Relaxed structures: NaNiO2

In NaNiO2 at 5 GPa, every Na atom was replaced by Li or Ag. Each began in the structure of NaNiO2, and the atoms and the lattice relaxed at 5 GPa within its symmetry.

LiNiO2 (R-3m), at 5 GPa, spin-polarized, relaxed in PBE (VASP):
{"group": "R-3m", "cell": {"a": 2.867, "c": 13.948}, "sites": [["Li", "3a", 0, 0, 0], ["Ni", "3b", 0, 0, 0.5], ["O", "6c", 0, 0, 0.2419]]}

AgNiO2 (R-3m), at 5 GPa, spin-polarized, relaxed in PBE (VASP):
{"group": "R-3m", "cell": {"a": 2.888, "c": 17.66}, "sites": [["Ag", "3a", 0, 0, 0], ["Ni", "3b", 0, 0, 0.5], ["O", "6c", 0, 0, 0.2241]]}
